Relaxed structures: Cd

Films of Cd with (001) faces were cut to different thicknesses. Each has the bulk's composition, and bare surfaces. The in-plane lattice was held at the bulk's, and all atoms relaxed.

The (001) surface of Cd (I4/mmm), 4.3 Å film, relaxed in r2SCAN (VASP):
3
Lattice="3.9052 0 0 0 3.9052 0 0 0 15.8986" pbc="T T F"
Cd 1.953 1.953 6.442
Cd 0 0 7.949
Cd 1.953 1.953 9.457

The (001) surface of Cd (I4/mmm), 4.3 Å film, relaxed in PBEsol (VASP):
3
Lattice="3.841 0 0 0 3.841 0 0 0 15.8986" pbc="T T F"
Cd 1.92 1.92 6.459
Cd 0 0 7.949
Cd 1.92 1.92 9.44

The (001) surface of Cd (I4/mmm), 7.2 Å film, relaxed in r2SCAN (VASP):
5
Lattice="3.9052 0 0 0 3.9052 0 0 0 18.7973" pbc="T T F"
Cd 1.953 1.953 6.468
Cd 0 0 7.743
Cd 1.953 1.953 9.399
Cd 0 0 11.055
Cd 1.953 1.953 12.329

The (001) surface of Cd (I4/mmm), 7.2 Å film, relaxed in PBEsol (VASP):
5
Lattice="3.841 0 0 0 3.841 0 0 0 18.7973" pbc="T T F"
Cd 1.92 1.92 6.486
Cd 0 0 7.777
Cd 1.92 1.92 9.399
Cd 0 0 11.02
Cd 1.92 1.92 12.312

The (001) surface of Cd (I4/mmm), 10.1 Å film, relaxed in r2SCAN (VASP):
7
Lattice="3.9052 0 0 0 3.9052 0 0 0 21.6959" pbc="T T F"
Cd 1.953 1.953 6.428
Cd 0 0 7.635
Cd 1.953 1.953 9.393
Cd 0 0 10.848
Cd 1.953 1.953 12.303
Cd 0 0 14.061
Cd 1.953 1.953 15.268

The (001) surface of Cd (I4/mmm), 10.1 Å film, relaxed in PBEsol (VASP):
7
Lattice="3.841 0 0 0 3.841 0 0 0 21.6959" pbc="T T F"
Cd 1.92 1.92 6.446
Cd 0 0 7.695
Cd 1.92 1.92 9.397
Cd 0 0 10.848
Cd 1.92 1.92 12.299
Cd 0 0 14.001
Cd 1.92 1.92 15.25

The (001) surface of Cd (I4/mmm), 13.0 Å film, relaxed in r2SCAN (VASP):
9
Lattice="3.9052 0 0 0 3.9052 0 0 0 24.5946" pbc="T T F"
Cd 1.953 1.953 6.51
Cd 0 0 7.664
Cd 1.953 1.953 9.407
Cd 0 0 10.762
Cd 1.953 1.953 12.297
Cd 0 0 13.833
Cd 1.953 1.953 15.187
Cd 0 0 16.931
Cd 1.953 1.953 18.085

The (001) surface of Cd (I4/mmm), 13.0 Å film, relaxed in PBEsol (VASP):
9
Lattice="3.841 0 0 0 3.841 0 0 0 24.5946" pbc="T T F"
Cd 1.92 1.92 6.537
Cd 0 0 7.721
Cd 1.92 1.92 9.42
Cd 0 0 10.782
Cd 1.92 1.92 12.297
Cd 0 0 13.812
Cd 1.92 1.92 15.174
Cd 0 0 16.874
Cd 1.92 1.92 18.058
